Relaxed structures: NbMo5

The outermost plane of Mo on both faces of a (100) film of NbMo5 was replaced by Ta, W or Re. The film has 18 atoms in its cell. They relaxed, at the in-plane lattice that an earlier step gave it.

A (100) film of NbMo5, about 8 Å thick ({111} on the underlying cubic axes), relaxed in PBE:
18
Lattice="4.495 0 0 0 7.8144 0 0 0 20.3778" pbc="T T F"
Mo 0 2.482 6.779
Mo 2.248 6.621 6.791
Nb 2.248 3.919 7.408
Mo 0 7.804 7.543
Mo 2.248 1.32 8.294
Mo 0 5.19 8.278
Mo 0 2.589 9.244
Mo 2.248 6.526 9.234
Nb 2.248 3.906 10.189
Mo 0 7.813 10.189
Mo 2.248 1.286 11.144
Mo 0 5.223 11.134
Mo 0 2.622 12.1
Mo 2.248 6.493 12.084
Mo 0 0.008 12.834
Nb 2.248 3.893 12.97
Mo 2.248 1.191 13.587
Mo 0 5.331 13.598

A (100) film of NbMo5, about 8 Å thick ({111} on the underlying cubic axes), with Ta for the outermost Mo, relaxed in PBE:
18
Lattice="4.495 0 0 0 7.8144 0 0 0 19.8191" pbc="T T F"
Ta 0 2.47 6.426
Ta 2.248 6.629 6.442
Nb 2.248 3.91 7.147
Mo 0 7.806 7.306
Mo 2.248 1.333 8.002
Mo 0 5.183 7.969
Mo 0 2.591 9.025
Mo 2.248 6.525 9.01
Nb 2.248 3.906 9.91
Mo 0 7.813 9.91
Mo 2.248 1.288 10.809
Mo 0 5.222 10.794
Mo 2.248 6.479 11.817
Mo 0 2.63 11.85
Mo 0 0.006 12.513
Nb 2.248 3.903 12.672
Ta 2.248 1.183 13.377
Ta 0 5.343 13.393

A (100) film of NbMo5, about 8 Å thick ({111} on the underlying cubic axes), with W for the outermost Mo, relaxed in PBE:
18
Lattice="4.495 0 0 0 7.8144 0 0 0 19.8191" pbc="T T F"
W 0 2.491 6.541
W 2.248 6.619 6.544
Nb 2.248 3.933 7.125
Mo 0 7.791 7.268
Mo 2.248 1.329 7.922
Mo 0 5.188 7.932
Mo 0 2.587 9
Mo 2.248 6.525 8.998
Nb 2.248 3.906 9.91
Mo 0 7.813 9.91
Mo 2.248 1.288 10.821
Mo 0 5.226 10.82
Mo 0 2.624 11.887
Mo 2.248 6.484 11.898
Mo 0 0.021 12.551
Nb 2.248 3.88 12.694
W 2.248 1.194 13.275
W 0 5.321 13.278

A (100) film of NbMo5, about 8 Å thick ({111} on the underlying cubic axes), with Re for the outermost Mo, relaxed in PBE:
18
Lattice="4.495 0 0 0 7.8144 0 0 0 19.8191" pbc="T T F"
Re 0 2.501 6.549
Re 2.248 6.6 6.553
Nb 2.248 3.919 7.082
Mo 0 7.797 7.202
Mo 2.248 1.317 7.951
Mo 0 5.213 7.952
Mo 0 2.588 8.961
Mo 2.248 6.527 8.968
Nb 2.248 3.906 9.91
Mo 0 7.813 9.91
Mo 2.248 1.285 10.851
Mo 0 5.225 10.858
Mo 0 2.6 11.867
Mo 2.248 6.495 11.868
Mo 0 0.016 12.617
Nb 2.248 3.894 12.737
Re 2.248 1.213 13.266
Re 0 5.311 13.27
